Computed properties of Mg6Zn2Te7Se (Imm2)

This crystal was built from Cd3ZnTe4 (Cmmm; itself made from CdTe by substitution) by replacing Cd by Mg, then replacing 12.5% of the Te by Se in an ordered pattern.

Method
VASP relaxed the cell in r2SCAN, with PBE PAW potentials (Mg, Zn, Se, Te), a 450 eV cutoff, Gaussian smearing of 0.1 eV. That geometry also served for the hybrid HSEsol (VASP). A copy was also relaxed with PBEsol (VASP).

Computing times, on virtual CPUs of a shared Intel Xeon server
Method | k-points | One run
r2SCAN (VASP) | 5×5×5 | 5.4 min on 12 CPUs
PBEsol (VASP) | 5×5×5 | 4.5 min on 2 CPUs
HSEsol (VASP) | 3×3×3 | 10 min on 8 CPUs
One run is the wall time to compute the 16-atom cell from scratch, at fixed geometry with those k-points, plus any analysis of its bands, orbitals and charges, which differs between methods.

A machine-learned potential finds that this structure, once disturbed, distorts and gains at least 8 meV per atom. Spin-orbit coupling is left out of the properties listed below, though the crystal holds Te.

Properties
Method | Band gap (eV) | Formation energy (eV/atom) | Volume per atom (Å³) | Harmonic-mean electron mass (m_e)
r2SCAN | 1.00 | −0.833 | 25.84 | 0.769
HSEsol | 1.14 | n/a | n/a | n/a
PBEsol | 0.50 | −0.683 | 25.10 | 0.267

In r2SCAN the gap is direct in this ordered cell; the valence edge is mainly Te p; the conduction edge is mainly Te p and Zn s.

Stability
At 0 K, the machine-learned potential PET-OMAD-S finds it unstable, with imaginary vibration at the zone centre (down to 30i cm⁻¹).

Structure
data_Mg6Zn2Te7Se
_symmetry_space_group_name_H-M 'Imm2'
_symmetry_Int_Tables_number 44
_cell_length_a 8.501
_cell_length_b 11.369
_cell_length_c 8.555
_cell_angle_alpha 90
_cell_angle_beta 90
_cell_angle_gamma 90
loop_
_atom_site_label
_atom_site_fract_x
_atom_site_fract_y
_atom_site_fract_z
Zn1 0.3201 0 0.4838
Mg1 0 0.2445 0.2653
Mg2 0 0.2306 0.7449
Mg3 0.2182 0 0.9871
Se1 0 0 0.7751
Te1 0 0.5 0.2775
Te2 0.2471 0.2743 0.0079
Te3 0 0 0.235
Te4 0.5 0 0.2184